Relaxed structures: K2Na2OI2

Shear strain was applied to K2Na2OI2 between [100] and [001]. The strain is the decrease of the right angle between them, in hundredths of a radian. Indices refer to the conventional cell of the ordered crystal (I4/mmm). Only the atoms relaxed in the strained cells.

K2Na2OI2 (I4/mmm), unstable to distortion according to a learned potential, relaxed in r2SCAN:
{"group": "I4/mmm", "cell": {"a": 5.268, "c": 15.585}, "sites": [["I", "4e", 0, 0, 0.343], ["K", "4c", 0, 0.5, 0], ["Na", "4e", 0, 0, 0.1425], ["O", "2a", 0, 0, 0]]}

K2Na2OI2 (I4/mmm), unstable to distortion according to a learned potential, relaxed in r2SCAN+rVV10:
{"group": "I4/mmm", "cell": {"a": 5.206, "c": 15.513}, "sites": [["I", "4e", 0, 0, 0.3429], ["K", "4c", 0, 0.5, 0], ["Na", "4e", 0, 0, 0.1431], ["O", "2a", 0, 0, 0]]}

K2Na2OI2 (I4/mmm), +1.8% shear strain between [100] and [001], relaxed in r2SCAN:
{"group": "C2/m", "cell": {"a": 16.362, "b": 5.268, "c": 5.268, "beta": 107.75}, "sites": [["I", "4i", 0.1571, 0.5, 0.6549], ["K", "2b", 0, 0.5, 0], ["K", "2c", 0, 0, 0.5], ["Na", "4i", 0.1425, 0, 0.1324], ["O", "2a", 0, 0, 0]]}

K2Na2OI2 (I4/mmm), +1.8% shear strain between [100] and [001], relaxed in PBEsol:
{"group": "C2/m", "cell": {"a": 16.263, "b": 5.228, "c": 5.228, "beta": 107.72}, "sites": [["I", "4i", 0.1568, 0.5, 0.6538], ["K", "2b", 0, 0.5, 0], ["K", "2c", 0, 0, 0.5], ["Na", "4i", 0.1432, 0, 0.1337], ["O", "2a", 0, 0, 0]]}

K2Na2OI2 (I4/mmm), +1.8% shear strain between [100] and [001], relaxed in r2SCAN+rVV10:
{"group": "C2/m", "cell": {"a": 16.275, "b": 5.206, "c": 5.206, "beta": 107.62}, "sites": [["I", "4i", 0.1572, 0.5, 0.6541], ["K", "2b", 0, 0.5, 0], ["K", "2c", 0, 0, 0.5], ["Na", "4i", 0.1431, 0, 0.1333], ["O", "2a", 0, 0, 0]]}

K2Na2OI2 (I4/mmm), +3.6% shear strain between [100] and [001], relaxed in r2SCAN:
{"group": "C2/m", "cell": {"a": 16.273, "b": 5.268, "c": 5.269, "beta": 106.82}, "sites": [["I", "4i", 0.1573, 0.5, 0.6529], ["K", "2b", 0, 0.5, 0], ["K", "2c", 0, 0, 0.5], ["Na", "4i", 0.1425, 0, 0.1223], ["O", "2a", 0, 0, 0]]}

K2Na2OI2 (I4/mmm), +3.6% shear strain between [100] and [001], relaxed in PBEsol:
{"group": "C2/m", "cell": {"a": 16.175, "b": 5.228, "c": 5.229, "beta": 106.78}, "sites": [["I", "4i", 0.157, 0.5, 0.651], ["K", "2b", 0, 0.5, 0], ["K", "2c", 0, 0, 0.5], ["Na", "4i", 0.1433, 0, 0.1242], ["O", "2a", 0, 0, 0]]}

K2Na2OI2 (I4/mmm), +3.6% shear strain between [100] and [001], relaxed in r2SCAN+rVV10:
{"group": "C2/m", "cell": {"a": 16.187, "b": 5.206, "c": 5.207, "beta": 106.69}, "sites": [["I", "4i", 0.1574, 0.5, 0.6512], ["K", "2b", 0, 0.5, 0], ["K", "2c", 0, 0, 0.5], ["Na", "4i", 0.1432, 0, 0.1238], ["O", "2a", 0, 0, 0]]}

K2Na2OI2 (I4/mmm), +5.4% shear strain between [100] and [001], relaxed in r2SCAN:
{"group": "C2/m", "cell": {"a": 16.185, "b": 5.268, "c": 5.27, "beta": 105.88}, "sites": [["I", "4i", 0.1575, 0.5, 0.6511], ["K", "2b", 0, 0.5, 0], ["K", "2c", 0, 0, 0.5], ["Na", "4i", 0.1426, 0, 0.1124], ["O", "2a", 0, 0, 0]]}

K2Na2OI2 (I4/mmm), +5.4% shear strain between [100] and [001], relaxed in PBEsol:
{"group": "C2/m", "cell": {"a": 16.088, "b": 5.228, "c": 5.23, "beta": 105.85}, "sites": [["I", "4i", 0.1573, 0.5, 0.6486], ["K", "2b", 0, 0.5, 0], ["K", "2c", 0, 0, 0.5], ["Na", "4i", 0.1434, 0, 0.1146], ["O", "2a", 0, 0, 0]]}

K2Na2OI2 (I4/mmm), +5.4% shear strain between [100] and [001], relaxed in r2SCAN+rVV10:
{"group": "C2/m", "cell": {"a": 16.101, "b": 5.206, "c": 5.208, "beta": 105.75}, "sites": [["I", "4i", 0.1576, 0.5, 0.6486], ["K", "2b", 0, 0.5, 0], ["K", "2c", 0, 0, 0.5], ["Na", "4i", 0.1432, 0, 0.1142], ["O", "2a", 0, 0, 0]]}
